Crystal record: Sr4Cu4Si3Ge5 (Cm)

Sr4Cu4Si3Ge5 was modelled from SrPdSi2 (Cmcm) by replacing Pd by Cu, then replacing 62.5% of the Si by Ge in an ordered pattern.

Method
The DFT code relaxed the cell in PBEsol, with the DFT code's soft PAW datasets, plane waves to 420 eV, Gaussian smearing of 0.1 eV. That geometry also served for the hybrid HSE06. A copy was also relaxed with the machine-learned potential PET-MAD-S 1.6.

Computing times, on virtual CPUs of a shared AMD EPYC server
Method | k-points | One run
PBEsol | 5×5×4 | 2.1 min on 1 CPU
r2SCAN | 5×5×4 | 1.9 min on 1 CPU
HSE06 | 5×5×4 | 1.9 min on 8 CPUs
HSE12s | 5×5×4 | 2 min on 8 CPUs
PET-MAD-S 1.6 | n/a | under 1 s on 1 CPU
One run is the wall time to compute the 16-atom cell from scratch, at fixed geometry with those k-points, plus any analysis of its bands, orbitals and charges, which differs between methods.

HSE06 tends to make a metal's bands too wide and its moments too large, so a GGA is often nearer to measurement. The density of states is a broadened average over interpolated bands, and can be 20% or more from the value at the Fermi level itself.

Structure
data_Sr4Cu4Si3Ge5
_symmetry_space_group_name_H-M 'Cm'
_symmetry_Int_Tables_number 8
_cell_length_a 8.768
_cell_length_b 8.131
_cell_length_c 9.059
_cell_angle_alpha 90
_cell_angle_beta 103.95
_cell_angle_gamma 90
loop_
_atom_site_label
_atom_site_fract_x
_atom_site_fract_y
_atom_site_fract_z
Si1 0.3543 0 0.9203
Si2 0.855 0 0.9198
Ge1 0.3943 0.2504 0.0756
Si3 0.0016 0 0.5049
Ge2 0.5015 0 0.505
Ge3 0.2486 0.2499 0.4957
Sr1 0.1783 0 0.211
Sr2 0.6769 0 0.2107
Sr3 0.0719 0.2514 0.7874
Cu1 0.2813 0 0.6533
Cu2 0.7957 0 0.653
Cu3 0.4629 0.2556 0.3523

Stability
At 0 K, PET-MAD-S 1.6 finds no imaginary vibration in a supercell of 64 atoms. Its PBEsol energy of mixing from SrCuSi2 and SrCuGe2 in the Cmcm structure is +5 meV/atom.

Properties
Method | Formation energy (eV/atom) | Volume per atom (Å³) | Bulk modulus (GPa) | Density of states within 0.4 eV of E_F (states/eV per atom)
PBEsol | −0.441 | 19.59 | n/a | 0.34
HSE06 | n/a | n/a | n/a | 0.26
PET-MAD-S 1.6 | −0.444 | 20.06 | 68 | n/a

It has no band gap in PBEsol. It has none in HSE06 or HSE12s either.